Relaxed structures: Sc2InAlN4

The amount of Sn in Sc2InAlN4 was varied, by putting it in place of one Sc atom (site 2 of 4) in cells of 32 and 16 atoms. In each cell the atoms and the lattice relaxed.

Sn substituting for Sc (site 2 of 4) in Sc2InAlN4 (Pmm2), 12.5% Sn, relaxed in r2SCAN (VASP):
32
Lattice="-3.1393 4.4762 0 -3.1393 -4.4762 0 3.1393 0 12.6614" pbc="T T T"
N -4.709 -0.001 1.305
N -1.57 0.001 1.305
In -1.57 -2.238 1.517
In -1.57 2.238 1.521
Sc -3.139 0 3.105
Sc 0 0 3.105
N -3.142 -2.238 3.192
N -3.136 2.238 3.192
Sc -1.57 -2.238 4.688
N -4.709 -0.004 4.678
N -1.57 0.004 4.678
Sc -1.57 2.238 4.698
In -3.139 0 6.335
In 0 0 6.335
N -0.022 -2.238 6.43
N 0.022 2.238 6.43
Sn -1.57 -2.238 8.034
Sc -1.57 2.238 8.006
N -1.57 -0.038 8.194
N 1.57 0.038 8.194
N 0.003 -2.238 9.531
N -0.003 2.238 9.531
Al -3.139 0 9.617
Al 0 0 9.617
N -1.57 -0.001 11.049
N 1.57 0.001 11.049
Sc -1.57 -2.238 11.119
Sc -1.57 2.238 11.097
N 0.003 -2.238 12.57
Al -3.139 0 12.606
Al 0 0 12.606
N -0.003 2.238 12.57

Sn substituting for Sc (site 2 of 4) in Sc2InAlN4 (Pmm2), 12.5% Sn, relaxed in PBEsol (VASP):
32
Lattice="-3.1296 4.4562 0 -3.1296 -4.4562 0 3.1296 0 12.6101" pbc="T T T"
N -4.694 -0.001 1.313
N -1.565 0.001 1.313
In -1.565 -2.228 1.518
In -1.565 2.228 1.524
Sc -3.13 0 3.091
Sc 0 0 3.091
N -3.133 -2.228 3.194
N -3.126 2.228 3.194
N -4.694 -0.003 4.64
N -1.565 0.003 4.64
Sc -1.565 -2.228 4.666
Sc -1.565 2.228 4.68
In -3.13 0 6.298
In 0 0 6.298
N -0.017 -2.228 6.393
N 0.017 2.228 6.393
Sn -1.565 -2.228 7.999
Sc -1.565 2.228 7.967
N -1.565 -0.032 8.161
N 1.565 0.032 8.161
N 0.009 -2.228 9.499
N -0.009 2.228 9.499
Al -3.13 0 9.58
Al 0 0 9.58
N -1.565 -0.003 11.012
N 1.565 0.003 11.012
Sc -1.565 -2.228 11.077
Sc -1.565 2.228 11.051
N 0.004 -2.228 12.518
N -0.004 2.228 12.518
Al -3.13 0 12.551
Al 0 0 12.551

Sn substituting for Sc (site 2 of 4) in Sc2InAlN4 (Pmm2), 25% Sn, relaxed in r2SCAN (VASP):
16
Lattice="3.1454 0 0 0 4.4641 0 0 0 12.9265" pbc="T T T"
N 1.573 0 1.331
In 1.573 2.232 1.52
Sc 0 0 3.105
N 0 2.232 3.236
N 1.573 0 4.63
Sc 1.573 2.232 4.702
In 0 0 6.352
N 0 2.232 6.61
Sn 1.573 2.232 8.214
N 1.573 0 8.592
Al 0 0 9.85
N 0 2.232 9.752
N 1.573 0 11.385
Sc 1.573 2.232 11.373
N 0 2.232 12.832
Al 0 0 12.855

Sn substituting for Sc (site 2 of 4) in Sc2InAlN4 (Pmm2), 25% Sn, relaxed in PBEsol (VASP):
16
Lattice="3.1371 0 0 0 4.4494 0 0 0 12.8487" pbc="T T T"
N 1.569 0 1.33
In 1.569 2.225 1.525
Sc 0 0 3.097
N 0 2.225 3.229
N 1.569 0 4.606
Sc 1.569 2.225 4.68
In 0 0 6.313
N 0 2.225 6.547
Sn 1.569 2.225 8.155
N 1.569 0 8.511
N 0 2.225 9.701
Al 0 0 9.799
N 1.569 0 11.304
Sc 1.569 2.225 11.307
Al 0 0 12.783
N 0 2.225 12.752
